Relaxed structures: LaPt2Si2

In LaPt2Si2, one Si atom in 12 (5-fold site) was replaced by Ga or In. All runs used one cell of 30 atoms, in which the atoms and the lattice relaxed.

LaPt2Si2 (Cmme), relaxed in PBEsol:
{"group": "Cmme", "cell": {"a": 6.019, "b": 6.052, "c": 9.825}, "sites": [["La", "4g", 0, 0.25, 0.2561], ["Pt", "4a", 0.25, 0, 0], ["Pt", "4g", 0, 0.25, 0.6206], ["Si", "4b", 0.25, 0, 0.5], ["Si", "4g", 0, 0.25, 0.8698]]}

Ga substituting for Si (5-fold site) in LaPt2Si2 (Cmme), 1 in 12, relaxed in PBEsol:
{"group": "Cmm2", "cell": {"a": 6.022, "b": 18.257, "c": 9.831}, "sites": [["Ga", "2a", 0, 0, 0.8741], ["La", "2a", 0, 0, 0.2532], ["La", "2b", 0, 0.5, 0.7429], ["La", "4e", 0, 0.1664, 0.7427], ["La", "4e", 0, 0.3326, 0.2583], ["Pt", "2a", 0, 0, 0.6147], ["Pt", "2b", 0, 0.5, 0.3775], ["Pt", "4c", 0.25, 0.25, 0.9987], ["Pt", "4e", 0, 0.1665, 0.3798], ["Pt", "4e", 0, 0.3334, 0.6197], ["Pt", "8f", 0.2415, 0.4121, 0.0049], ["Si", "2b", 0, 0.5, 0.1276], ["Si", "4c", 0.25, 0.25, 0.5001], ["Si", "4e", 0, 0.1676, 0.1308], ["Si", "4e", 0, 0.3313, 0.8674], ["Si", "8f", 0.2482, 0.4167, 0.4988]]}

In substituting for Si (5-fold site) in LaPt2Si2 (Cmme), 1 in 12, relaxed in PBEsol:
{"group": "Cmm2", "cell": {"a": 6.077, "b": 18.51, "c": 9.772}, "sites": [["In", "2a", 0, 0, 0.887], ["La", "2a", 0, 0, 0.2497], ["La", "2b", 0, 0.5, 0.7426], ["La", "4e", 0, 0.1666, 0.7409], ["La", "4e", 0, 0.3316, 0.2626], ["Pt", "2a", 0, 0, 0.6098], ["Pt", "2b", 0, 0.5, 0.3739], ["Pt", "4c", 0.25, 0.25, 0.9973], ["Pt", "4e", 0, 0.1664, 0.3822], ["Pt", "4e", 0, 0.3341, 0.6168], ["Pt", "8f", 0.2299, 0.4037, 0.0106], ["Si", "2b", 0, 0.5, 0.1169], ["Si", "4c", 0.25, 0.25, 0.5006], ["Si", "4e", 0, 0.1695, 0.1316], ["Si", "4e", 0, 0.3273, 0.8635], ["Si", "8f", 0.247, 0.4176, 0.4967]]}
